W2Nb2S4TeSe3 (Pm)

W2Nb2S4TeSe3 was built from WSnS2Se2 (R3m; itself made from WS2 by substitution) by replacing Sn by Nb, then replacing 25% of the Se by Te in an ordered pattern.

Our DFT code relaxed the cell in r2SCAN+rVV10, with our DFT code's soft PAW datasets, plane waves to 500 eV, Gaussian smearing of 0.1 eV. That geometry also served for the hybrid HSE06 (our DFT code). A copy was also relaxed with rVV10 (our DFT code).

Computing times, on virtual CPUs of a shared AMD EPYC server
Method | k-points | One run
r2SCAN+rVV10 (our DFT code) | 9×5×3 | 2.3 min on 1 CPU
rVV10 (our DFT code) | 9×5×3 | 85 s on 1 CPU
LAK (VASP) | 9×5×3 | not given
OFR2 (VASP) | 9×5×3 | not given
HSE06 (our DFT code) | 9×5×3 | 1.7 min on 6 CPUs
One run is the wall time to compute the 12-atom cell from scratch, at fixed geometry with those k-points, plus any analysis of its bands, orbitals and charges, which differs between methods.

The formation energy's elemental references include the S8 molecule. HSE06 tends to make a metal's bands too wide and its moments too large, so a GGA is often nearer to measurement. The density of states is a broadened average over interpolated bands, and can be 20% or more from the value at the Fermi level itself.

The crystal is monoclinic (Pm). Its primitive cell in POSCAR format:
W2Nb2S4TeSe3
1.0
-1.659 -2.8734 0
-5.0025 2.8882 0.0068
1.6806 -0.9703 -12.9992
S Te Se Nb W
4 1 3 2 2
Direct
0 0.7162 0.1386
0.5 0.2081 0.1408
0 0.1223 0.3689
0.5 0.6224 0.3688
0.5 0.1254 0.8646
0 0.6315 0.892
0 0.2055 0.6119
0.5 0.7039 0.6124
0 0.0142 0.0232
0.5 0.4992 0.0235
0.5 0.994 0.4839
0 0.4946 0.4836

Property | Method and value
Formation energy (eV/atom) | r2SCAN+rVV10 gives −0.874, rVV10 gives −0.744
Volume per atom (Å³) | r2SCAN+rVV10 gives 20.76, rVV10 gives 21.33
Bulk modulus (GPa) | rVV10 gives 47
Density of states within 0.4 eV of E_F (states/eV per atom) | r2SCAN+rVV10 gives 0.36, HSE06 gives 0.27, rVV10 gives 0.41
Shear modulus (GPa) | rVV10 gives 25

It has no band gap in r2SCAN+rVV10, and the states at the Fermi level are mainly Nb d. It has none in HSE06 either.

At 0 K, r2SCAN+rVV10 finds no imaginary vibration at the zone centre.